Relaxed structures: TaNO

In TaNO, every O atom was replaced by S or Se. Each began in the structure of TaNO, and the atoms and the lattice relaxed within its symmetry.

TaNO (C2/m), relaxed in r2SCAN+D3(BJ)-ATM:
{"group": "C2/m", "cell": {"a": 13.044, "b": 3.852, "c": 6.715, "beta": 107.69}, "sites": [["N", "4i", 0.0543, 0, 0.8631], ["N", "4i", 0.2413, 0.5, 0.8522], ["O", "4i", 0.1353, 0.5, 0.211], ["O", "4i", 0.14, 0, 0.5064], ["Ta", "4i", 0.1023, 0, 0.2076], ["Ta", "4i", 0.1886, 0, 0.8047]]}

TaNS (C2/m), relaxed in HSE06:
{"group": "C2/m", "cell": {"a": 12.771, "b": 3.875, "c": 9.832, "beta": 94.15}, "sites": [["N", "4i", 0.0766, 0, 0.9195], ["N", "4i", 0.2454, 0, 0.1349], ["S", "4i", 0.0914, 0.5, 0.2519], ["S", "4i", 0.1415, 0, 0.607], ["Ta", "4i", 0.0899, 0, 0.1135], ["Ta", "4i", 0.2061, 0, 0.8149]]}

TaNS (C2/m), relaxed in r2SCAN:
{"group": "C2/m", "cell": {"a": 12.806, "b": 3.858, "c": 9.512, "beta": 93.87}, "sites": [["N", "4i", 0.0769, 0, 0.9172], ["N", "4i", 0.2448, 0, 0.1374], ["S", "4i", 0.0897, 0.5, 0.2625], ["S", "4i", 0.1424, 0, 0.5946], ["Ta", "4i", 0.0886, 0, 0.1188], ["Ta", "4i", 0.2067, 0, 0.8104]]}

TaNS (C2/m), relaxed in r2SCAN+D3(BJ)-ATM:
{"group": "C2/m", "cell": {"a": 12.769, "b": 3.841, "c": 9.331, "beta": 93.77}, "sites": [["N", "4i", 0.077, 0, 0.916], ["N", "4i", 0.2446, 0, 0.1392], ["S", "4i", 0.0893, 0.5, 0.2688], ["S", "4i", 0.1416, 0, 0.5879], ["Ta", "4i", 0.0878, 0, 0.1217], ["Ta", "4i", 0.2069, 0, 0.8073]]}

TaNSe (C2/m), relaxed in HSE06:
{"group": "C2/m", "cell": {"a": 13.211, "b": 3.836, "c": 9.886, "beta": 94.68}, "sites": [["N", "4i", 0.0723, 0, 0.9206], ["N", "4i", 0.2395, 0, 0.1124], ["Se", "4i", 0.0894, 0.5, 0.2734], ["Se", "4i", 0.1492, 0, 0.6172], ["Ta", "4i", 0.0864, 0, 0.1159], ["Ta", "4i", 0.2067, 0, 0.8433]]}

TaNSe (C2/m), relaxed in r2SCAN:
{"group": "C2/m", "cell": {"a": 13.199, "b": 3.822, "c": 9.727, "beta": 94.02}, "sites": [["N", "4i", 0.0733, 0, 0.9192], ["N", "4i", 0.2391, 0, 0.1157], ["Se", "4i", 0.0863, 0.5, 0.2797], ["Se", "4i", 0.1508, 0, 0.6085], ["Ta", "4i", 0.085, 0, 0.1188], ["Ta", "4i", 0.2077, 0, 0.8388]]}

TaNSe (C2/m), relaxed in r2SCAN+D3(BJ)-ATM:
{"group": "C2/m", "cell": {"a": 13.167, "b": 3.801, "c": 9.565, "beta": 93.59}, "sites": [["N", "4i", 0.0736, 0, 0.9182], ["N", "4i", 0.2382, 0, 0.1165], ["Se", "4i", 0.085, 0.5, 0.2857], ["Se", "4i", 0.1522, 0, 0.603], ["Ta", "4i", 0.0836, 0, 0.1213], ["Ta", "4i", 0.2087, 0, 0.8369]]}
